Hg5BeS3Se3 (P3m1)

This crystal was modelled from Hg5ZnS3Se3 (P3m1; itself made from HgS by substitution) by replacing Zn by Be.

How was it computed?
VASP relaxed the cell in r2SCAN, with PBE PAW potentials (Be, S, Se, Hg), a 450 eV cutoff, Gaussian smearing of 0.02 eV. That geometry also served for the hybrid HSE06 (VASP). A copy was also relaxed with PBEsol (VASP).

Computing times, on virtual CPUs of a shared Intel Xeon server
Method | k-points | One run
r2SCAN (VASP) | 8×8×2 | 3.7 min on 4 CPUs
PBEsol (VASP) | 8×8×2 | 2.8 min on 1 CPU
HSE06 (VASP) | 4×4×1 | 2.2 min on 8 CPUs
One run is the wall time to compute the 12-atom cell from scratch, at fixed geometry with those k-points, plus any analysis of its bands, orbitals and charges, which differs between methods. Semilocal runs correct the energies, forces and stresses of HSE06 (VASP) for a coarse k-mesh, and a single run's time leaves them out.

Spin-orbit coupling is left out of the properties listed below, though the crystal holds Hg. The formation energy's elemental references include the S8 molecule. The HSE06 k-mesh is coarse, which can put its gap about 0.1 eV off.

Where are the atoms?
The crystal is trigonal, P3m1 (No. 156), with a = 4.141 Å, c = 20.826 Å. Its sites are S 1c (2/3, 1/3, 0.2913), 1c (2/3, 1/3, 0.9433), 1b (1/3, 2/3, 0.7756); Be 1b (1/3, 2/3, 0.6764); Se 1b (1/3, 2/3, 0.1156), 1c (2/3, 1/3, 0.6454), 1b (1/3, 2/3, 0.4637); Hg 1c (2/3, 1/3, 0.1707), 1b (1/3, 2/3, 0.9893), 1c (2/3, 1/3, 0.5193), 1b (1/3, 2/3, 0.3374), 1c (2/3, 1/3, 0.8222). Be has 1 S at 2.07 and 3 Se at 2.48 Å.

What is known of its stability?
At 0 K, the machine-learned potential PET-OMat-S finds no imaginary vibration in a supercell of 48 atoms.

What does the calculation predict?
Property | Method and value
Band gap (eV) | r2SCAN gives 0.00, HSE06 gives 0.23, PBEsol gives 0.00
Formation energy (eV/atom) | r2SCAN gives −0.284, PBEsol gives −0.238
Volume per atom (Å³) | r2SCAN gives 25.77, PBEsol gives 25.19

It has no band gap in r2SCAN.